Relaxed structures: YAlSn2

One point defect at a time was put into YAlSn2: Y-on-Al antisite; Sn vacancy. The perfect cell has 32 atoms. Its lattice was held, and the atoms relaxed.

YAlSn2 (P4/mmm), relaxed in r2SCAN+D3(BJ):
{"group": "P4/mmm", "cell": {"a": 4.57, "c": 4.446}, "sites": [["Al", "1c", 0.5, 0.5, 0], ["Sn", "2e", 0, 0.5, 0.5], ["Y", "1a", 0, 0, 0]]}

A neutral Y-on-Al antisite in YAlSn2 (P4/mmm), 32-atom cell, relaxed in r2SCAN:
{"group": "I4/mmm", "cell": {"a": 9.195, "c": 17.915}, "sites": [["Al", "2a", 0, 0, 0], ["Al", "4c", 0, 0.5, 0], ["Al", "4d", 0, 0.5, 0.25], ["Al", "4e", 0, 0, 0.2583], ["Sn", "16n", 0, 0.2536, 0.3785], ["Sn", "16n", 0, 0.255, 0.129], ["Y", "2b", 0, 0, 0.5], ["Y", "8f", 0.25, 0.25, 0.25], ["Y", "8h", 0.2307, 0.2307, 0]]}

A neutral Y-on-Al antisite in YAlSn2 (P4/mmm), 32-atom cell, relaxed in PBEsol:
{"group": "I4/mmm", "cell": {"a": 9.087, "c": 17.828}, "sites": [["Al", "2a", 0, 0, 0], ["Al", "4c", 0, 0.5, 0], ["Al", "4d", 0, 0.5, 0.25], ["Al", "4e", 0, 0, 0.256], ["Sn", "16n", 0, 0.2525, 0.3781], ["Sn", "16n", 0, 0.254, 0.1286], ["Y", "2b", 0, 0, 0.5], ["Y", "8f", 0.25, 0.25, 0.25], ["Y", "8h", 0.2321, 0.2321, 0]]}

A neutral Y-on-Al antisite in YAlSn2 (P4/mmm), 32-atom cell, relaxed in r2SCAN+D3(BJ):
{"group": "I4/mmm", "cell": {"a": 9.14, "c": 17.785}, "sites": [["Al", "2a", 0, 0, 0], ["Al", "4c", 0, 0.5, 0], ["Al", "4d", 0, 0.5, 0.25], ["Al", "4e", 0, 0, 0.2581], ["Sn", "16n", 0, 0.2537, 0.3783], ["Sn", "16n", 0, 0.2548, 0.129], ["Y", "2b", 0, 0, 0.5], ["Y", "8f", 0.25, 0.25, 0.25], ["Y", "8h", 0.2311, 0.2311, 0]]}

A neutral Sn vacancy in YAlSn2 (P4/mmm), 32-atom cell, relaxed in r2SCAN:
{"group": "Immm", "cell": {"a": 9.195, "b": 9.195, "c": 17.915}, "sites": [["Al", "8l", 0, 0.2485, 0.1243], ["Al", "8l", 0, 0.2502, 0.3768], ["Sn", "2b", 0, 0.5, 0.5], ["Sn", "2c", 0, 0, 0.5], ["Sn", "2d", 0, 0.5, 0], ["Sn", "4i", 0, 0, 0.2472], ["Sn", "4j", 0, 0.5, 0.2461], ["Sn", "8k", 0.25, 0.25, 0.25], ["Sn", "8n", 0.2324, 0.2423, 0], ["Y", "8m", 0.2442, 0.5, 0.3738], ["Y", "8m", 0.2444, 0, 0.3765]]}

A neutral Sn vacancy in YAlSn2 (P4/mmm), 32-atom cell, relaxed in PBEsol:
{"group": "Immm", "cell": {"a": 9.087, "b": 9.087, "c": 17.828}, "sites": [["Al", "8l", 0, 0.2474, 0.1246], ["Al", "8l", 0, 0.2498, 0.3773], ["Sn", "2b", 0, 0.5, 0.5], ["Sn", "2c", 0, 0, 0.5], ["Sn", "2d", 0, 0.5, 0], ["Sn", "4i", 0, 0, 0.2491], ["Sn", "4j", 0, 0.5, 0.2472], ["Sn", "8k", 0.25, 0.25, 0.25], ["Sn", "8n", 0.2344, 0.242, 0], ["Y", "8m", 0.2458, 0.5, 0.3736], ["Y", "8m", 0.2467, 0, 0.3765]]}

A neutral Sn vacancy in YAlSn2 (P4/mmm), 32-atom cell, relaxed in r2SCAN+D3(BJ):
{"group": "Immm", "cell": {"a": 9.14, "b": 9.14, "c": 17.785}, "sites": [["Al", "8l", 0, 0.2483, 0.1244], ["Al", "8l", 0, 0.2503, 0.3769], ["Sn", "2b", 0, 0.5, 0.5], ["Sn", "2c", 0, 0, 0.5], ["Sn", "2d", 0, 0.5, 0], ["Sn", "4i", 0, 0, 0.2475], ["Sn", "4j", 0, 0.5, 0.2464], ["Sn", "8k", 0.25, 0.25, 0.25], ["Sn", "8n", 0.2319, 0.2421, 0], ["Y", "8m", 0.2445, 0, 0.3765], ["Y", "8m", 0.245, 0.5, 0.3739]]}
